Relaxed structures: ZrOS

In ZrOS, every Zr atom was replaced by Ti, Sn or Hf. Each began in the structure of ZrOS, and the atoms and the lattice relaxed within its symmetry.

ZrOS (P213), relaxed in PBEsol (VASP):
{"group": "P2_13", "cell": {"a": 5.68}, "sites": [["O", "4a", 0.1561, 0.8439, 0.3439], ["S", "4a", 0.1666, 0.6666, 0.8334], ["Zr", "4a", 0.0711, 0.0711, 0.0711]]}

TiOS (P213), relaxed in PBEsol (VASP):
{"group": "P2_13", "cell": {"a": 5.374}, "sites": [["O", "4a", 0.1541, 0.8459, 0.3459], ["S", "4a", 0.1683, 0.6683, 0.8317], ["Ti", "4a", 0.0723, 0.0723, 0.0723]]}

TiOS (P213), relaxed in LDA (GPAW):
{"group": "P2_13", "cell": {"a": 5.33}, "sites": [["O", "4a", 0.1543, 0.8457, 0.3457], ["S", "4a", 0.1677, 0.6677, 0.8323], ["Ti", "4a", 0.0721, 0.0721, 0.0721]]}

SnOS (P213), relaxed in PBEsol (VASP):
{"group": "P2_13", "cell": {"a": 5.729}, "sites": [["O", "4a", 0.1524, 0.8476, 0.3476], ["S", "4a", 0.1723, 0.6723, 0.8277], ["Sn", "4a", 0.0599, 0.0599, 0.0599]]}

SnOS (P213), relaxed in LDA (GPAW):
{"group": "P2_13", "cell": {"a": 5.666}, "sites": [["O", "4a", 0.1519, 0.8481, 0.3481], ["S", "4a", 0.171, 0.671, 0.829], ["Sn", "4a", 0.0606, 0.0606, 0.0606]]}

HfOS (P213), relaxed in LDA (GPAW):
{"group": "P2_13", "cell": {"a": 5.598}, "sites": [["Hf", "4a", 0.0699, 0.0699, 0.0699], ["O", "4a", 0.156, 0.844, 0.344], ["S", "4a", 0.1669, 0.6669, 0.8331]]}

TiOS (P213), held on the lattice of ZrOS, relaxed in PBEsol (VASP):
{"group": "P2_13", "cell": {"a": 5.68}, "sites": [["O", "4a", 0.15, 0.85, 0.35], ["S", "4a", 0.178, 0.678, 0.822], ["Ti", "4a", 0.0798, 0.0798, 0.0798]]}

TiOS (P213), held on the lattice of ZrOS, relaxed in LDA (GPAW):
{"group": "P2_13", "cell": {"a": 5.618}, "sites": [["O", "4a", 0.1502, 0.8498, 0.3498], ["S", "4a", 0.177, 0.677, 0.823], ["Ti", "4a", 0.0785, 0.0785, 0.0785]]}
